Relaxed structures: ScInN2

Biaxial strain was applied to ScInN2 in the (001) plane. Positive strain is tensile. Indices refer to the conventional cell of the ordered crystal (C2/m). On the cubic axes of the simpler crystal in which Sc and In aren't told apart, (001) is of the type {533}. The atoms and the rest of the lattice relaxed, so that the only stress is the imposed one.

ScInN2 (C2/m), relaxed in PBEsol (VASP):
{"group": "C2/m", "cell": {"a": 21.223, "b": 3.228, "c": 5.598, "beta": 95.79}, "sites": [["In", "4i", 0.0626, 0.5, 0.1892], ["In", "4i", 0.1881, 0.5, 0.5687], ["N", "2a", 0, 0, 0], ["N", "2d", 0, 0.5, 0.5], ["N", "4i", 0.1242, 0.5, 0.8748], ["N", "4i", 0.1258, 0, 0.3782], ["N", "4i", 0.248, 0.5, 0.2349], ["Sc", "4i", 0.0624, 0, 0.6887], ["Sc", "4i", 0.187, 0, 0.0648]]}

ScInN2 (C2/m), -1.6% biaxial strain in the (001) plane, relaxed in PBEsol (VASP):
{"group": "C2/m", "cell": {"a": 20.883, "b": 3.176, "c": 5.657, "beta": 95.85}, "sites": [["In", "4i", 0.0627, 0.5, 0.1896], ["In", "4i", 0.1882, 0.5, 0.57], ["N", "2a", 0, 0, 0], ["N", "2d", 0, 0.5, 0.5], ["N", "4i", 0.1241, 0.5, 0.8751], ["N", "4i", 0.1259, 0, 0.3788], ["N", "4i", 0.2481, 0.5, 0.2343], ["Sc", "4i", 0.0624, 0, 0.6888], ["Sc", "4i", 0.1869, 0, 0.065]]}

ScInN2 (C2/m), -0.8% biaxial strain in the (001) plane, relaxed in PBEsol (VASP):
{"group": "C2/m", "cell": {"a": 21.053, "b": 3.202, "c": 5.627, "beta": 95.82}, "sites": [["In", "4i", 0.0627, 0.5, 0.1894], ["In", "4i", 0.1882, 0.5, 0.5693], ["N", "2a", 0, 0, 0], ["N", "2d", 0, 0.5, 0.5], ["N", "4i", 0.1242, 0.5, 0.8749], ["N", "4i", 0.1258, 0, 0.3785], ["N", "4i", 0.2481, 0.5, 0.2346], ["Sc", "4i", 0.0624, 0, 0.6887], ["Sc", "4i", 0.187, 0, 0.0649]]}

ScInN2 (C2/m), +0.8% biaxial strain in the (001) plane, relaxed in PBEsol (VASP):
{"group": "C2/m", "cell": {"a": 21.393, "b": 3.254, "c": 5.57, "beta": 95.75}, "sites": [["In", "4i", 0.0626, 0.5, 0.1891], ["In", "4i", 0.1881, 0.5, 0.568], ["N", "2a", 0, 0, 0], ["N", "2d", 0, 0.5, 0.5], ["N", "4i", 0.1243, 0.5, 0.8745], ["N", "4i", 0.1257, 0, 0.3779], ["N", "4i", 0.2479, 0.5, 0.235], ["Sc", "4i", 0.0624, 0, 0.6886], ["Sc", "4i", 0.1871, 0, 0.0647]]}

ScInN2 (C2/m), +1.6% biaxial strain in the (001) plane, relaxed in PBEsol (VASP):
{"group": "C2/m", "cell": {"a": 21.563, "b": 3.28, "c": 5.542, "beta": 95.68}, "sites": [["In", "4i", 0.0626, 0.5, 0.1889], ["In", "4i", 0.188, 0.5, 0.5674], ["N", "2a", 0, 0, 0], ["N", "2d", 0, 0.5, 0.5], ["N", "4i", 0.1243, 0.5, 0.8743], ["N", "4i", 0.1257, 0, 0.3775], ["N", "4i", 0.2477, 0.5, 0.2352], ["Sc", "4i", 0.0624, 0, 0.6885], ["Sc", "4i", 0.1872, 0, 0.0646]]}

ScInN2 (C2/m), +1.6% biaxial strain in the (001) plane, other dimensions held, relaxed in PBEsol (VASP):
{"group": "C2/m", "cell": {"a": 21.563, "b": 3.28, "c": 5.599, "beta": 95.89}, "sites": [["In", "4i", 0.0626, 0.5, 0.1891], ["In", "4i", 0.188, 0.5, 0.5681], ["N", "2a", 0, 0, 0], ["N", "2d", 0, 0.5, 0.5], ["N", "4i", 0.1243, 0.5, 0.8746], ["N", "4i", 0.1257, 0, 0.3778], ["N", "4i", 0.2479, 0.5, 0.235], ["Sc", "4i", 0.0624, 0, 0.6888], ["Sc", "4i", 0.1872, 0, 0.065]]}
